Orthorhombic Ba3CaCo2Na2N2 from first principles

This crystal was modelled from Ba2CoAgN (P4/mmm) by replacing Ag by Na, then replacing 25% of the Ba by Ca in an ordered pattern.

We optimised the atoms and lattice with plane-wave r2SCAN in our DFT code, keeping the symmetry. For comparison we relaxed it with the hybrid HSE06 (our DFT code), PBEsol (our DFT code) and the machine-learned potential SevenNet-0.

Computing times, on virtual CPUs of a shared AMD EPYC server
Method | k-points | One run
r2SCAN (our DFT code) | 6×6×6 | 2 min on 1 CPU
r2SCAN (VASP) | 6×6×6 | not given
PBEsol (our DFT code) | 6×6×6 | 60 s on 1 CPU
r2SCAN (our DFT code, second run) | 6×6×6 | 74 s on 1 CPU
HSE06 (our DFT code) | 6×6×6 | 66 s on 8 CPUs
SevenNet-0 | n/a | under 1 s on 1 CPU
PBEsol+DMFT (w2dynamics) | 6×6×6 | not given
One run is the wall time to compute the 10-atom cell from scratch, at fixed geometry with those k-points, plus any analysis of its bands, orbitals and charges, which differs between methods. DMFT's k-points and times are for primitive cells, which can have fewer atoms, and one run covers its bands and all the iterations of its loop.

A machine-learned potential finds that this structure, once disturbed, distorts and gains at least 52 meV per atom. The properties listed below are for a state with no moment on Co. HSE06 tends to make a metal's bands too wide and its moments too large, so a GGA is often nearer to measurement. The density of states is a broadened average over interpolated bands, and can be 20% or more from the value at the Fermi level itself.

The crystal is orthorhombic, Fmmm (No. 69), with a = 7.134 Å, b = 11.414 Å, c = 11.675 Å. Its sites are N 8h (0, 0.2438, 0); Co 8e (1/4, 1/4, 0); Na 8d (1/4, 0, 1/4); Ca 4a (0, 0, 0); Ba 4b (0, 0, 1/2), 8c (0, 1/4, 1/4).

Property | Method and value
Formation energy (eV/atom) | r2SCAN gives −0.108, HSE06 gives 0.074, PBEsol gives −0.189, SevenNet-0 gives −0.110
Volume per atom (Å³) | r2SCAN gives 23.77, HSE06 gives 23.74, PBEsol gives 22.89, SevenNet-0 gives 24.80
Bulk modulus (GPa) | PBEsol gives 48, SevenNet-0 gives 37
Density of states within 0.4 eV of E_F (states/eV per atom) | r2SCAN gives 0.54, HSE06 gives 0.43, PBEsol gives 0.57
Shear modulus (GPa) | PBEsol gives 26, SevenNet-0 gives 15
Debye temperature from elasticity (K) | PBEsol gives 274, SevenNet-0 gives 215

It has no band gap in r2SCAN. It has none in HSE06 either. r2SCAN-L in the program VASP has no result, as it failed a test of convergence. Dynamical mean-field theory (PBEsol+DMFT in w2dynamics; U = 8.1 eV and J = 0.88 eV on Co d; a static U of 6 eV on N p) describes the paramagnet at 600 K. Such results depend on U and J, and some true Mott insulators stay metals. The paramagnet is a Fermi liquid. It has a mass enhancement of 1.6 and no large unscreened d moment.

At 0 K, PBEsol finds a vibration that is very soft or unstable.